Relaxed structures: CoCu3

Films of CoCu3 with (110) faces were cut to different thicknesses. Each has the bulk's composition, and bare surfaces. Indices refer to the conventional cell of the ordered crystal (P4/mmm). On the cubic axes of the simpler crystal in which Co and Cu aren't told apart, (110) is of the type {100}. The in-plane lattice was held at the bulk's, and all atoms relaxed.

CoCu3 (P4/mmm), spin-polarized, relaxed in PBEsol (GPAW):
{"group": "P4/mmm", "cell": {"a": 2.473, "c": 7.314}, "sites": [["Co", "1a", 0, 0, 0], ["Cu", "1b", 0, 0, 0.5], ["Cu", "2h", 0.5, 0.5, 0.2479]]}

The (110) surface of CoCu3 (P4/mmm), 3.5 Å film, spin-polarized, relaxed in PBEsol (GPAW):
8
Lattice="7.3143 0 0 0 3.4979 0 0 0 14.7447" pbc="T T F"
Cu 1.87 0 6.499
Cu 5.444 0 6.499
Cu 3.657 1.749 6.502
Co 0 1.749 6.686
Co 0 0 8.059
Cu 3.657 0 8.242
Cu 1.87 1.749 8.246
Cu 5.444 1.749 8.246

The (110) surface of CoCu3 (P4/mmm), 5.2 Å film, spin-polarized, relaxed in PBEsol (GPAW):
12
Lattice="7.3143 0 0 0 3.4979 0 0 0 16.4894" pbc="T T F"
Cu 1.811 0 6.498
Cu 5.503 0 6.498
Cu 3.657 1.749 6.466
Co 0 1.749 6.661
Co 0 0 8.245
Cu 3.657 0 8.245
Cu 1.894 1.749 8.245
Cu 5.42 1.749 8.245
Co 0 1.749 9.828
Cu 1.811 0 9.991
Cu 5.503 0 9.991
Cu 3.657 1.749 10.023

The (110) surface of CoCu3 (P4/mmm), 7.0 Å film, spin-polarized, relaxed in PBEsol (GPAW):
16
Lattice="7.3143 0 0 0 3.4979 0 0 0 18.2341" pbc="T T F"
Cu 1.817 0 6.488
Cu 5.497 0 6.488
Cu 3.657 1.749 6.462
Co 0 1.749 6.678
Co 0 0 8.189
Cu 3.657 0 8.202
Cu 1.855 1.749 8.247
Cu 5.459 1.749 8.247
Cu 1.855 0 9.988
Cu 5.459 0 9.988
Co 0 1.749 10.046
Cu 3.657 1.749 10.033
Co 0 0 11.556
Cu 1.817 1.749 11.746
Cu 5.497 1.749 11.746
Cu 3.657 0 11.772
